Trigonal Zn7HgS8 from first principles

This crystal was built from ZnS (P63mc) by replacing 12.5% of the Zn by Mg in an ordered pattern, then replacing Mg by Hg.

How was it computed?
PBE: plane-wave DFT (VASP), gave the structure
HSE06@PBE: hybrid DFT (GPAW), at the PBE geometry
MACE-MPA-0: machine-learned potential, relaxed for itself

Computing times, on virtual CPUs of a shared server
Method | k-points | One run
PBE (VASP) | 4×4×4 | not given
GLLB-SC (GPAW) | 4×4×4 | 5.2 min on 2 CPUs
HSE06@PBE (GPAW) | 2×2×2 | 2.5 min on 4 CPUs
MACE-MPA-0 | n/a | under 1 s on 1 CPU
One run is the wall time to compute the 16-atom cell from scratch, at fixed geometry with those k-points, plus any analysis of its bands, orbitals and charges, which differs between methods.

Spin-orbit coupling is left out of the properties listed below, though the crystal holds Hg. The formation energy's elemental references include the S8 molecule.

Where are the atoms?
The crystal is trigonal, P3m1 (No. 156), with a = 7.787 Å, c = 6.385 Å. Its sites are S 1a (0, 0, 0.594), 3d (0.0017, 0.5009, 0.629), 3d (0.3538, 0.1769, 0.132), 1b (1/3, 2/3, 0.127); Hg 1a (0, 0, 0.994); Zn 3d (0.0018, 0.5009, 0.000), 3d (0.3399, 0.1699, 0.501), 1b (1/3, 2/3, 0.500). Zn has 4 S at 2.35 to 2.38 Å; Hg has 4 S at 2.54 to 2.55 Å.

What is known of its stability?
At 0 K, MACE-MPA-0 finds no imaginary vibration in a supercell of 32 atoms.

What does the calculation predict?
Band gap (eV): PBE gives 1.54, HSE06@PBE gives 2.63
Formation energy (eV/atom): PBE gives −0.706, MACE-MPA-0 gives −0.717
Volume per atom (Å³): PBE gives 20.96, MACE-MPA-0 gives 21.05
Bulk modulus (GPa): MACE-MPA-0 gives 67
Harmonic-mean electron mass (m_e): PBE gives 0.156
Harmonic-mean hole mass (m_e): PBE gives 0.39

In PBE the gap is direct; the valence edge is mainly S p; the conduction edge is mainly S s and Zn s.